Tetragonal ZrCuAg2 from first principles

ZrCuAg2 was built from ZrAuAg2 (I-4m2) by replacing Au by Cu.

We optimised the atoms and lattice with plane-wave r2SCAN in our DFT code, keeping the symmetry. For comparison we relaxed it with PBEsol (our DFT code).

Computing times, on virtual CPUs of a shared AMD EPYC server
Method | k-points | One run
r2SCAN (our DFT code) | 12×12×12 | 78 s on 1 CPU
PBEsol (our DFT code) | 12×12×12 | 27 s on 1 CPU
r2SCAN+SOC (our DFT code) | 12×12×12 | 3.1 min on 1 CPU
r2SCAN-L (VASP) | 12×12×12 | not given
HSE06 (our DFT code) | 10×10×10 | 44 s on 8 CPUs
HSE12s (our DFT code) | 10×10×10 | 53 s on 8 CPUs
One run is the wall time to compute the 4-atom cell from scratch, at fixed geometry with those k-points, plus any analysis of its bands, orbitals and charges, which differs between methods.

To within 0.02 Å, the relaxed crystal has the higher symmetry F-43m. A machine-learned potential finds that this structure, once disturbed, distorts and gains at least 31 meV per atom. In a test of crystals so near a higher symmetry, about one in twenty had stopped over 1 meV per atom short of its minimum. The plasma energy is the unscreened one, from the bands' slopes on the Fermi surface, which was sampled on a fine grid of its own, and not on the k-mesh. It is not the plasmon's energy, which is shifted by transitions between bands. Among metals that have been measured, Drude fits to optical data mostly come within 10% of such values for simple and noble metals. They are up to about 40% lower for transition metals and their compounds, and lower still for strongly correlated ones. The mean over directions is a root mean square. The product ρλ of resistivity and mean free path follows from the Fermi surface alone, which was sampled on a fine grid of its own, and not on the k-mesh. It assumes one mean free path λ for all electrons, and gives neither ρ nor λ by itself. The smaller it is, the less resistivity a thin film's or wire's surfaces add. As a guide to real films it is rough: among metals that have been measured, fits to resistivity against thickness match it for some, and are larger for most, at times tenfold. The mean over directions is a harmonic one.

data_ZrCuAg2
_symmetry_space_group_name_H-M 'I-4m2'
_symmetry_Int_Tables_number 119
_cell_length_a 4.579
_cell_length_b 4.579
_cell_length_c 6.478
_cell_angle_alpha 90
_cell_angle_beta 90
_cell_angle_gamma 90
loop_
_atom_site_label
_atom_site_fract_x
_atom_site_fract_y
_atom_site_fract_z
Zr1 0 0 0
Ag1 0 0 0.5
Ag2 0.5 0 0.25
Cu1 0 0.5 0.25

Property | r2SCAN | PBEsol
Formation energy (eV/atom) | 0.010 | −0.039
Volume per atom (Å³) | 16.98 | 16.52
Drude plasma energy (mean over directions), in eV | 4.79 | 4.76
Resistivity times mean free path, ρλ (mean over directions), in 10⁻¹⁶ Ω m² | 10.2 | 10.1

It has no band gap in r2SCAN, and the states at the Fermi level are mainly Zr d. It has none in HSE06 or HSE12s either.

At 0 K, PBEsol finds no imaginary vibration at the zone centre, though the machine-learned potential PET-OMAD-S finds it unstable, with imaginary vibration in a supercell of 32 atoms (down to 46i cm⁻¹).